Relaxed structures: MnN

In MnN, one Mn atom in 16 was replaced by As or Au. All runs used one cell of 32 atoms, in which the atoms and the lattice relaxed.

As substituting for Mn in MnN (I4/mmm), 1 in 16, spin-polarized, relaxed in PBEsol:
{"group": "I4/mmm", "cell": {"a": 8.24, "c": 8.134}, "sites": [["As", "2a", 0, 0, 0], ["Mn", "2b", 0, 0, 0.5], ["Mn", "4c", 0, 0.5, 0], ["Mn", "8h", 0.246, 0.246, 0.5], ["Mn", "16n", 0, 0.256, 0.2563], ["N", "4d", 0, 0.5, 0.25], ["N", "4e", 0, 0, 0.2479], ["N", "8f", 0.25, 0.25, 0.25], ["N", "8i", 0, 0.244, 0], ["N", "8j", 0, 0.2514, 0.5]]}

As substituting for Mn in MnN (I4/mmm), 1 in 16, spin-polarized, relaxed in r2SCAN:
{"group": "I4/mmm", "cell": {"a": 8.498, "c": 8.293}, "sites": [["As", "2a", 0, 0, 0], ["Mn", "2b", 0, 0, 0.5], ["Mn", "4c", 0, 0.5, 0], ["Mn", "8h", 0.2498, 0.2498, 0], ["Mn", "16n", 0, 0.2525, 0.2535], ["N", "4d", 0, 0.5, 0.25], ["N", "4e", 0, 0, 0.2367], ["N", "8f", 0.25, 0.25, 0.25], ["N", "8i", 0, 0.2333, 0], ["N", "8j", 0, 0.2539, 0.5]]}

As substituting for Mn in MnN (I4/mmm), 1 in 16, spin-polarized, relaxed in HSE06:
{"group": "I4/mmm", "cell": {"a": 8.595, "c": 8.29}, "sites": [["As", "2a", 0, 0, 0], ["Mn", "2b", 0, 0, 0.5], ["Mn", "4c", 0, 0.5, 0], ["Mn", "8h", 0.2487, 0.2487, 0], ["Mn", "16n", 0, 0.2519, 0.2526], ["N", "4d", 0, 0.5, 0.25], ["N", "4e", 0, 0, 0.2349], ["N", "8f", 0.25, 0.25, 0.25], ["N", "8i", 0, 0.2284, 0], ["N", "8j", 0, 0.2601, 0.5]]}

Au substituting for Mn in MnN (I4/mmm), 1 in 16, spin-polarized, relaxed in PBEsol:
{"group": "I4/mmm", "cell": {"a": 8.311, "c": 8.156}, "sites": [["Au", "2a", 0, 0, 0], ["Mn", "2b", 0, 0, 0.5], ["Mn", "4c", 0, 0.5, 0], ["Mn", "8h", 0.247, 0.247, 0.5], ["Mn", "16n", 0, 0.2527, 0.2527], ["N", "4d", 0, 0.5, 0.25], ["N", "4e", 0, 0, 0.2651], ["N", "8f", 0.25, 0.25, 0.25], ["N", "8i", 0, 0.2684, 0], ["N", "8j", 0, 0.2507, 0.5]]}

Au substituting for Mn in MnN (I4/mmm), 1 in 16, spin-polarized, relaxed in r2SCAN:
{"group": "I4/mmm", "cell": {"a": 8.525, "c": 8.317}, "sites": [["Au", "2a", 0, 0, 0], ["Mn", "2b", 0, 0, 0.5], ["Mn", "4c", 0, 0.5, 0], ["Mn", "8h", 0.2495, 0.2495, 0], ["Mn", "16n", 0, 0.2517, 0.2518], ["N", "4d", 0, 0.5, 0.25], ["N", "4e", 0, 0, 0.2636], ["N", "8f", 0.25, 0.25, 0.25], ["N", "8i", 0, 0.2714, 0], ["N", "8j", 0, 0.2491, 0.5]]}
